La4CoZn (F-43m)

The starting structure is that of La4RuCd (F-43m), with Ru replaced by Co, and Cd replaced by Zn.

Method
VASP relaxed the atoms and the lattice in PBE, with PBE PAW potentials (Co, Zn, La), a 520 eV cutoff, Gaussian smearing of 0.1 eV and 3×3×3 k-points along the computed cell's own vectors. The spins are collinear and spin–orbit coupling is left out, so no moment has an orbital part. An atom's moment is the part within a sphere round it, so the atoms' moments needn't add up to the cell's.

Computing times, on virtual CPUs of a shared Intel Xeon server
Method | k-points | Work | Runs | Total CPU time
PBE (VASP) | 3×3×3 | 1 cell of 24 atoms, relaxed | 4 | 4.7 h
A total includes any relaxation, mostly from another method's geometry, and further runs for band edges, spin states, other properties or references, whose cells and meshes can differ.

The PBE formation energy is against the pure elements, each relaxed by the same method, and has no fitted corrections. In a test on known compounds, such values lay typically 0.05 eV per atom from measured enthalpies, and over 0.18 in one case of ten. It doesn't show whether the crystal is stable against other compounds.

Structure
The crystal is cubic, F-43m (No. 216), with a = 13.902 Å. These and the sites are of the conventional cell, and the computed one has 24 atoms.

Element | Site | Position | Spin moment in PBE (μB)
Co | 16e | 0.1100, 0.1100, 0.8900 | 0.00
Zn | 16e | 0.1739, 0.1739, 0.3261 | 0.00
La | 16e | 0.0979, 0.0979, 0.0979 | 0.00
La | 24g | 0.0564, 1/4, 3/4 | 0.00
La | 24f | 0, 0, 0.3098 | 0.00

Results
Net spin moment of the 24-atom cell: PBE gives 0.00 μB
Formation energy: PBE gives −0.166 eV/atom
Volume: PBE gives 27.99 Å³ per atom

In PBE the state given has no atom with a moment of 0.1 μB or more, and no gap or one of under 0.1 eV. Its spins started with sizes of 2.5 μB on Co. The crystal was first relaxed from a start with parallel spins, and two other patterns of signs were then tried at that geometry. Both ended with much the same moments as the first. An order that wasn't tried may lie lower. The relaxation kept the symmetry of the atoms and their starting spins. Any distortions of under 0.02 Å were then averaged out.